Relaxed structures: Sn3Ge3Se4Te2

The amount of As in Sn3Ge3Se4Te2 was varied, by putting it in place of one Te atom (next to 4 Ge and 2 Sn) in cells of 48 and 24 atoms. In each cell the atoms and the lattice relaxed.

Sn3Ge3Se4Te2 (Cm), relaxed in LDA (CP2K):
{"group": "Cm", "cell": {"a": 18.036, "b": 4.11, "c": 8.364, "beta": 101.56}, "sites": [["Ge", "2a", 0.1583, 0.5, 0.3234], ["Ge", "2a", 0.1631, 0.5, 0.8066], ["Ge", "2a", 0.3229, 0, 0.6669], ["Se", "2a", 0.0089, 0.5, 0.2615], ["Se", "2a", 0.0107, 0.5, 0.7599], ["Se", "2a", 0.1756, 0, 0.6071], ["Se", "2a", 0.3306, 0.5, 0.916], ["Sn", "2a", 0.0017, 0, 0.4928], ["Sn", "2a", 0.3346, 0, 0.1474], ["Sn", "2a", 0.4928, 0.5, 0.9809], ["Te", "2a", 0.1681, 0, 0.0984], ["Te", "2a", 0.3326, 0.5, 0.4392]]}

As substituting for Te (next to 4 Ge and 2 Sn) in Sn3Ge3Se4Te2 (Cm), 12.5% As, relaxed in r2SCAN (our DFT code):
48
Lattice="-9.1373 6.2184 -0.2316 -7.4217 -2.0758 -8.7534 -1.7158 -8.2885 8.5158" pbc="T T T"
Sn -10.686 -0.02 -7.632
Se -16.855 2.098 -6.726
Se -7.721 -0.027 -6.495
Ge -14.184 2.263 -6.377
Te -11.265 -2.071 -5.076
Te -11.26 2.07 -5.073
Sn -8.263 -2.073 -4.619
Se -14.406 -0.019 -3.598
Se -5.267 -2.075 -3.4
Ge -11.868 -4.153 -3.236
Ge -11.875 0.001 -3.217
Ge -11.871 4.142 -3.232
Se -17.592 -2.062 -2.456
Se -8.472 -4.148 -2.216
Se -8.454 -0.005 -2.204
Ge -14.974 -2.122 -1.966
Ge -5.814 -4.173 -1.784
Ge -5.799 0.023 -1.773
Se -12.045 -6.219 -0.977
Se -12.048 -2.072 -0.965
Se -12.031 2.077 -0.964
Se -2.845 -0.003 -0.712
Sn -9.214 -6.209 -0.445
Sn -9.203 -2.086 -0.432
Sn -9.175 2.071 -0.449
As -15.414 -4.142 0.436
Te -6.242 -6.243 0.711
Te -6.24 -2.07 0.741
Te -6.226 2.101 0.714
Sn -12.687 -4.146 0.857
Sn -12.439 -0.001 0.898
Sn -3.266 -2.052 1.135
Se -9.436 -4.153 2.046
Se -9.43 0.008 2.051
Ge -6.768 -8.484 2.371
Ge -6.848 -4.167 2.528
Ge -6.819 0.024 2.521
Te -12.99 -2.071 3.435
Te -3.821 -4.149 3.688
Sn -9.965 -6.237 3.895
Sn -9.999 -2.08 3.911
Sn -9.95 2.095 3.909
Se -6.987 -6.19 5.147
Se -6.985 -2.071 5.107
Ge -4.455 -6.214 5.534
Se -10.167 -4.147 6.288
Ge -7.544 -4.102 6.774
Sn -10.723 -2.069 8.117

As substituting for Te (next to 4 Ge and 2 Sn) in Sn3Ge3Se4Te2 (Cm), 12.5% As, relaxed in PBEsol (our DFT code):
48
Lattice="-9.0066 6.1939 -0.0497 -7.156 -2.0687 -8.1978 -1.8513 -8.2557 8.1412" pbc="T T T"
Sn -10.373 -0.015 -6.978
Se -16.502 2.077 -6.137
Ge -13.803 2.262 -5.735
Te -11.003 -2.064 -4.671
Te -11.009 2.054 -4.664
Sn -16.996 0.007 -4.185
Sn -7.997 -2.064 -4.125
Se -5.109 -2.063 -3.271
Se -14.138 -0.043 -3.282
Ge -11.549 -4.138 -2.758
Ge -11.574 -0.006 -2.752
Ge -11.542 4.127 -2.755
Se -17.43 -2.06 -2.083
Se -8.446 -4.132 -2.029
Se -8.42 -0.001 -2.017
Ge -5.645 -4.17 -1.577
Ge -14.703 -2.133 -1.552
Ge -5.618 0.031 -1.558
Se -11.968 -6.186 -0.803
Se -11.962 -2.069 -0.797
Se -11.971 2.066 -0.8
Se -2.917 0.003 -0.743
Sn -9.105 -6.188 -0.166
Sn -9.097 -2.074 -0.161
Sn -9.076 2.059 -0.169
As -15.198 -4.126 0.628
Te -6.184 -6.206 0.722
Te -6.178 -2.063 0.737
Te -6.171 2.082 0.731
Sn -12.469 -4.129 1.131
Sn -3.227 -2.048 1.22
Sn -12.254 -0.002 1.176
Se -9.35 -8.272 2.052
Se -9.376 -4.132 2.052
Se -9.349 0.004 2.064
Ge -6.652 -8.462 2.451
Ge -6.735 -4.142 2.634
Ge -6.695 0.005 2.638
Te -3.846 -4.127 3.522
Te -12.872 -2.054 3.476
Sn -9.851 -6.2 3.998
Sn -9.878 -2.077 3.999
Se -6.985 -6.142 4.912
Se -6.976 -2.06 4.869
Ge -4.424 -6.183 5.438
Se -10.283 -4.13 6.109
Ge -7.533 -4.077 6.632
Sn -10.767 -2.062 8.013

As substituting for Te (next to 4 Ge and 2 Sn) in Sn3Ge3Se4Te2 (Cm), 12.5% As, relaxed in LDA (CP2K):
48
Lattice="-8.9411 6.1469 -0.076 -7.1283 -2.0533 -8.1984 -1.8134 -8.1925 8.1147" pbc="T T T"
Sn -10.334 -0.017 -7.008
Se -16.395 2.064 -6.163
Se -7.458 -0.02 -6.088
Ge -13.741 2.246 -5.769
Te -10.92 -2.049 -4.679
Te -10.923 2.039 -4.673
Sn -16.893 0.009 -4.255
Sn -7.967 -2.049 -4.172
Se -5.083 -2.048 -3.255
Se -14.041 -0.041 -3.297
Ge -11.487 -4.106 -2.795
Ge -11.506 -0.007 -2.785
Ge -11.481 4.094 -2.789
Se -17.286 -2.044 -2.118
Se -8.36 -4.101 -2.037
Se -8.34 -0.002 -2.026
Ge -5.634 -4.135 -1.603
Ge -14.617 -2.115 -1.605
Ge -5.608 0.029 -1.587
Se -11.848 -6.14 -0.811
Se -11.844 -2.054 -0.804
Se -11.846 2.051 -0.807
Se -2.853 0.002 -0.723
Sn -9.042 -6.141 -0.217
Sn -9.031 -2.059 -0.209
Sn -9.013 2.044 -0.219
As -15.088 -4.095 0.596
Te -6.132 -6.161 0.72
Te -6.126 -2.047 0.734
Te -6.118 2.068 0.728
Sn -12.399 -4.098 1.079
Sn -12.179 0 1.12
Sn -3.213 -2.031 1.193
Se -9.296 -4.101 2.031
Se -9.271 0.004 2.043
Ge -6.62 -8.399 2.418
Ge -6.704 -4.113 2.597
Ge -6.667 0.011 2.599
Te -12.751 -2.039 3.44
Te -3.786 -4.096 3.516
Sn -9.776 -6.155 3.928
Sn -9.808 -2.059 3.933
Se -6.917 -6.098 4.894
Se -6.908 -2.045 4.858
Ge -4.385 -6.135 5.406
Se -10.163 -4.098 6.074
Ge -7.479 -4.043 6.58
Sn -10.673 -2.046 7.937

As substituting for Te (next to 4 Ge and 2 Sn) in Sn3Ge3Se4Te2 (Cm), 25% As, relaxed in r2SCAN (our DFT code):
24
Lattice="-0.0092 8.2213 -0.018 1.5975 0.0157 -8.6132 -9.0599 -2.0453 -0.3446" pbc="T T T"
Te -4.6 2.069 -7.967
As -4.669 6.179 -7.99
Sn -1.94 6.194 -7.575
Sn -1.676 2.057 -7.531
Se -7.732 -0.004 -6.675
Se -7.753 4.154 -6.687
Ge -5.135 -0.158 -6.302
Ge -5.158 4.298 -6.305
Te -2.138 0.021 -4.916
Te -2.097 4.12 -4.91
Sn -8.183 2.089 -4.801
Sn 0.811 0.01 -4.427
Se -5.226 6.172 -3.502
Se -5.223 2.067 -3.418
Ge -2.711 6.182 -3.088
Ge -2.71 2.078 -3.048
Se -8.425 4.111 -2.362
Se -8.407 0.017 -2.332
Ge -5.786 4.137 -1.852
Ge -5.776 0.005 -1.827
Se -2.916 4.117 -0.768
Se -2.85 -0.009 -0.732
Sn -8.986 6.167 -0.534
Sn -0.089 4.123 -0.236

As substituting for Te (next to 4 Ge and 2 Sn) in Sn3Ge3Se4Te2 (Cm), 25% As, relaxed in PBEsol (our DFT code):
24
Lattice="0.0114 8.198 -0.0194 1.758 0.0222 -8.2107 -8.9577 -2.0616 -0.1392" pbc="T T T"
As -4.411 6.151 -7.562
Te -4.383 2.057 -7.514
Sn -1.691 6.179 -7.089
Sn -1.458 2.056 -7.038
Se -7.507 -0.012 -6.23
Se -7.534 4.118 -6.244
Ge -4.872 -0.188 -5.808
Ge -4.887 4.301 -5.81
Te -2.013 0.016 -4.653
Te -1.981 4.094 -4.662
Sn -7.96 2.068 -4.289
Sn -8.007 6.15 -4.282
Se -5.081 6.142 -3.332
Se -5.111 2.04 -3.241
Ge -2.58 2.068 -2.765
Ge -2.537 6.161 -2.783
Se -8.361 -0.004 -2.114
Se -8.382 4.078 -2.14
Ge -5.649 -0.009 -1.594
Ge -5.659 4.111 -1.621
Se -2.939 4.097 -0.758
Se -2.879 -0.02 -0.737
Sn -8.898 6.134 -0.25
Sn -0.101 4.108 -0.141

As substituting for Te (next to 4 Ge and 2 Sn) in Sn3Ge3Se4Te2 (Cm), 25% As, relaxed in LDA (CP2K):
24
Lattice="0.0093 8.1344 -0.0205 1.7217 0.0228 -8.1828 -8.893 -2.0434 -0.1641" pbc="T T T"
Te -4.369 2.042 -7.491
As -4.404 6.105 -7.537
Sn -1.718 6.131 -7.089
Sn -1.482 2.04 -7.041
Se -7.47 -0.012 -6.219
Se -7.494 4.092 -6.234
Ge -4.873 -0.185 -5.808
Ge -4.886 4.269 -5.809
Te -2 0.018 -4.637
Te -1.963 4.065 -4.646
Sn -7.919 2.054 -4.328
Sn -7.976 6.107 -4.321
Se -5.056 6.096 -3.322
Se -5.081 2.028 -3.241
Ge -2.574 2.053 -2.77
Ge -2.535 6.114 -2.793
Se -8.297 -0.002 -2.12
Se -8.314 4.049 -2.147
Ge -5.625 -0.008 -1.616
Ge -5.636 4.082 -1.644
Se -2.834 -0.02 -0.722
Se -2.896 4.066 -0.744
Sn -8.834 6.088 -0.296
Sn -0.101 4.077 -0.165
